Relaxed structures: ZrTa3Si4Te4

In ZrTa3Si4Te4, a fraction x of the Si atoms was replaced by Ge. Every composition used one cell of 12 atoms with 4 of these sites, and the atoms and the lattice relaxed.

ZrTa3Si4Te4 (I4mm), relaxed in LDA (VASP):
{"group": "I4mm", "cell": {"a": 4.983, "c": 19.802}, "sites": [["Si", "8c", 0.2492, 0.2492, 0.7485], ["Ta", "2a", 0, 0, 0.8475], ["Ta", "4b", 0, 0.5, 0.1504], ["Te", "2a", 0, 0, 0.0794], ["Te", "2a", 0, 0, 0.5797], ["Te", "4b", 0, 0.5, 0.4226], ["Zr", "2a", 0, 0, 0.3535]]}

ZrTa3Si3GeTe4 (Cm), relaxed in rVV10 (our DFT code):
{"group": "Cm", "cell": {"a": 7.245, "b": 7.246, "c": 10.859, "beta": 109.46}, "sites": [["Ge", "2a", 0.4994, 0.5, 0.9971], ["Si", "2a", 0.4995, 0, 0.9975], ["Si", "4b", 0.2483, 0.2519, 0.9967], ["Ta", "2a", 0.341, 0.5, 0.1918], ["Ta", "4b", 0.4021, 0.2432, 0.804], ["Te", "2a", 0.078, 0, 0.6624], ["Te", "2a", 0.0846, 0.5, 0.6625], ["Te", "4b", 0.1705, 0.2476, 0.3417], ["Zr", "2a", 0.3557, 0, 0.2037]]}

ZrTa3Si3GeTe4 (Cm), relaxed in HSE06+D3(BJ) (our DFT code):
{"group": "Cm", "cell": {"a": 7.046, "b": 7.043, "c": 10.246, "beta": 110.07}, "sites": [["Ge", "2a", 0.0005, 0, 0.0028], ["Si", "2a", 0.0008, 0.5, 0.0025], ["Si", "4b", 0.2517, 0.2484, 0.0033], ["Ta", "2a", 0.1538, 0, 0.7989], ["Ta", "4b", 0.1024, 0.2559, 0.2053], ["Te", "2a", 0.4208, 0, 0.3487], ["Te", "2a", 0.4277, 0.5, 0.3495], ["Te", "4b", 0.324, 0.2525, 0.6468], ["Zr", "2a", 0.1402, 0.5, 0.7867]]}

ZrTa3Si2Ge2Te4 (Fmm2), relaxed in rVV10 (our DFT code):
{"group": "Fmm2", "cell": {"a": 7.299, "b": 7.299, "c": 20.44}, "sites": [["Ge", "8d", 0.2486, 0, 0.2511], ["Si", "8c", 0, 0.2472, 0.7518], ["Ta", "4a", 0, 0, 0.6534], ["Ta", "8b", 0.25, 0.25, 0.3488], ["Te", "4a", 0, 0, 0.4189], ["Te", "4a", 0, 0, 0.9188], ["Te", "8b", 0.25, 0.25, 0.0791], ["Zr", "4a", 0, 0, 0.1473]]}

ZrTa3Si2Ge2Te4 (Fmm2), relaxed in LDA (VASP):
{"group": "Fmm2", "cell": {"a": 7.131, "b": 7.134, "c": 19.727}, "sites": [["Ge", "8c", 0, 0.2486, 0.2489], ["Si", "8d", 0.2475, 0, 0.7482], ["Ta", "4a", 0, 0, 0.8488], ["Ta", "8b", 0.25, 0.25, 0.149], ["Te", "4a", 0, 0, 0.0792], ["Te", "4a", 0, 0, 0.5794], ["Te", "8b", 0.25, 0.25, 0.4227], ["Zr", "4a", 0, 0, 0.3549]]}

ZrTa3Si2Ge2Te4 (Fmm2), relaxed in HSE06+D3(BJ) (our DFT code):
{"group": "Fmm2", "cell": {"a": 7.086, "b": 7.088, "c": 19.205}, "sites": [["Ge", "8c", 0, 0.2486, 0.2489], ["Si", "8d", 0.2476, 0, 0.7482], ["Ta", "4a", 0, 0, 0.8512], ["Ta", "8b", 0.25, 0.25, 0.1466], ["Te", "4a", 0, 0, 0.075], ["Te", "4a", 0, 0, 0.5755], ["Te", "8b", 0.25, 0.25, 0.4267], ["Zr", "4a", 0, 0, 0.3575]]}

ZrTa3SiGe3Te4 (Cm), relaxed in rVV10 (our DFT code):
{"group": "Cm", "cell": {"a": 7.354, "b": 7.354, "c": 10.832, "beta": 109.81}, "sites": [["Ge", "2a", 0.0028, 0.5, 0.0035], ["Ge", "4b", 0.2511, 0.2495, 0.0024], ["Si", "2a", 0.4989, 0.5, 0.0029], ["Ta", "2a", 0.158, 0.5, 0.8051], ["Ta", "4b", 0.0994, 0.2423, 0.1992], ["Te", "2a", 0.4153, 0.5, 0.338], ["Te", "2a", 0.4226, 0, 0.3381], ["Te", "4b", 0.3295, 0.2473, 0.6581], ["Zr", "2a", 0.1424, 0, 0.793]]}

ZrTa3SiGe3Te4 (Cm), relaxed in HSE06+D3(BJ) (our DFT code):
{"group": "Cm", "cell": {"a": 7.13, "b": 7.133, "c": 10.208, "beta": 110.42}, "sites": [["Ge", "2a", 0.0009, 0.5, 0.0034], ["Ge", "4b", 0.2513, 0.2506, 0.0024], ["Si", "2a", 0.0035, 0, 0.0029], ["Ta", "2a", 0.1434, 0, 0.7959], ["Ta", "4b", 0.1044, 0.2437, 0.2085], ["Te", "2a", 0.422, 0.5, 0.3507], ["Te", "2a", 0.4281, 0, 0.3498], ["Te", "4b", 0.3227, 0.2473, 0.646], ["Zr", "2a", 0.1453, 0.5, 0.7834]]}

ZrTa3Ge4Te4 (I4mm), relaxed in rVV10 (our DFT code):
{"group": "I4mm", "cell": {"a": 5.238, "c": 20.342}, "sites": [["Ge", "8c", 0.2495, 0.2495, 0.2486], ["Ta", "2a", 0, 0, 0.3482], ["Ta", "4b", 0, 0.5, 0.1496], ["Te", "2a", 0, 0, 0.0809], ["Te", "2a", 0, 0, 0.5807], ["Te", "4b", 0, 0.5, 0.4211], ["Zr", "2a", 0, 0, 0.8543]]}

ZrTa3Ge4Te4 (I4mm), relaxed in LDA (VASP):
{"group": "I4mm", "cell": {"a": 5.105, "c": 19.634}, "sites": [["Ge", "8c", 0.2497, 0.2497, 0.7487], ["Ta", "2a", 0, 0, 0.8502], ["Ta", "4b", 0, 0.5, 0.1476], ["Te", "2a", 0, 0, 0.0787], ["Te", "2a", 0, 0, 0.579], ["Te", "4b", 0, 0.5, 0.4229], ["Zr", "2a", 0, 0, 0.3563]]}

ZrTa3Ge4Te4 (I4mm), relaxed in HSE06+D3(BJ) (our DFT code):
{"group": "I4mm", "cell": {"a": 5.074, "c": 19.09}, "sites": [["Ge", "8c", 0.2498, 0.2498, 0.2487], ["Ta", "2a", 0, 0, 0.3527], ["Ta", "4b", 0, 0.5, 0.145], ["Te", "2a", 0, 0, 0.0749], ["Te", "2a", 0, 0, 0.5744], ["Te", "4b", 0, 0.5, 0.4271], ["Zr", "2a", 0, 0, 0.8591]]}
